Crystal record: Pt2GeO6 (C2/m)

Pt2GeO6 was modelled from Pd2GeO6 (C2/m) by replacing Pd by Pt.

Method
Structure relaxed by r2SCAN+rVV10 in our DFT code. Also run on that structure: the hybrid HSE06 (our DFT code). Relaxed separately: rVV10 (our DFT code).

Computing times, on virtual CPUs of a shared AMD EPYC server
Method | k-points | One run
r2SCAN+rVV10 (our DFT code) | 9×5×9 | 94 s on 1 CPU
r2SCAN+rVV10 (VASP) | 9×5×9 | not given
rVV10 (our DFT code) | 9×5×9 | 46 s on 1 CPU
r2SCAN (VASP) | 9×5×9 | not given
TM (VASP) | 9×5×9 | not given
ωB97X (VASP) | 5×3×5 | not given
HSE06 (our DFT code) | 5×3×5 | 66 s on 1 CPU
One run is the wall time to compute the 9-atom cell from scratch, at fixed geometry with those k-points, plus any analysis of its bands, orbitals and charges, which differs between methods.

Spin-orbit coupling is left out of the properties listed below, though the crystal holds Pt.

Structure
The crystal is monoclinic (C2/m). Its primitive cell in POSCAR format:
Pt2GeO6
1.0
0 3.0256 0
-0.9414 0 5.4977
6.1059 -1.5128 0.4658
O Ge Pt
6 1 2
Direct
0.1535 0.089 0.307
0.8465 0.911 0.693
0.1731 0.568 0.3462
0.8269 0.432 0.6538
0.4984 0.7755 0.9968
0.5016 0.2245 0.0032
0 0 0
0.3368 0.6712 0.6736
0.6632 0.3288 0.3264

Ge has 6 O at 1.90 to 1.96 Å; Pt has 6 O at 2.01 to 2.03 Å.

Stability
At 0 K, r2SCAN+rVV10 finds no imaginary vibration at the zone centre.

Properties
Property | r2SCAN+rVV10 | HSE06 | rVV10
Band gap (eV) | 1.88 | 3.24 | 1.38
Formation energy (eV/atom) | −0.975 | n/a | −0.939
Volume per atom (Å³) | 11.43 | n/a | 12.02
Bulk modulus (GPa) | n/a | n/a | 83
Harmonic-mean electron mass (m_e) | 0.911 | n/a | 0.877

In r2SCAN+rVV10 the gap is indirect; the valence edge is mainly Pt d and O p; the conduction edge is mainly Pt d and O p. ωB97X typically makes a semiconductor's gap 4.2 eV too wide. The hybrid ωB97X in the program VASP disagrees on the band gap, giving 8.41 eV.